Computed properties of CaCoCu2 (R3m)

CaCoCu2 was built from BaNiCu2 (R3m) by replacing Ba by Ca, then replacing Ni by Co.

Method
The DFT code relaxed the cell in r2SCAN, with the DFT code's soft PAW datasets, plane waves to 500 eV, Gaussian smearing of 0.1 eV. A copy was also relaxed with the hybrid HSE06 and PBEsol.

Computing times, on virtual CPUs of a shared AMD EPYC server
Method | k-points | One run
r2SCAN | 11×11×11 | 98 s on 2 CPUs
PBEsol | 11×11×11 | 94 s on 1 CPU
r2SCAN+rVV10 | 11×11×11 | 89 s on 1 CPU
HISS | 9×9×9 | 75 s on 12 CPUs
HSE06 | 9×9×9 | 61 s on 12 CPUs
One run is the wall time to compute the 4-atom cell from scratch, at fixed geometry with those k-points, plus any analysis of its bands, orbitals and charges, which differs between methods.

r2SCAN tends to overstate a metal's moments. HSE06 tends to make a metal's bands too wide and its moments too large, so a GGA is often nearer to measurement. The density of states is a broadened average over interpolated bands, and can be 20% or more from the value at the Fermi level itself. Bulk CaCoCu2 was computed with parallel spins. At its relaxed geometry under PBEsol, the lower of two antiparallel starts ends within 15 meV per magnetic atom, so the true order is left open. That test may not hold for r2SCAN, which finds much larger moments.

Structure
{"space_group": "R3m (No. 160, hexagonal axes)", "abc_angstrom": [4.118, 4.118, 14.923], "angles": [90, 90, 120], "sites": [["Co", "3a", 0, 0, 0.191], ["Cu", "3a", 0, 0, 0.5008], ["Cu", "3a", 0, 0, 0.81], ["Ca", "3a", 0, 0, 0.0009]]}

Stability
At 0 K, r2SCAN finds no imaginary vibration at the zone centre. In r2SCAN it is unstable against its elements.

Properties
Formation energy (eV/atom): r2SCAN gives 0.113, HSE06 gives 0.001, PBEsol gives 0.129
Spin moment per atom (μB): r2SCAN gives 0.44, HSE06 gives 0.46, PBEsol gives 0.24
Volume per atom (Å³): r2SCAN gives 18.27, HSE06 gives 19.43, PBEsol gives 17.15
Bulk modulus (GPa): PBEsol gives 72
Density of states at E_F (states/eV per atom): r2SCAN gives 0.56, HSE06 gives 0.36, PBEsol gives 0.89
Shear modulus (GPa): PBEsol gives 35

It has no band gap in r2SCAN. It has none in HISS or HSE06 either.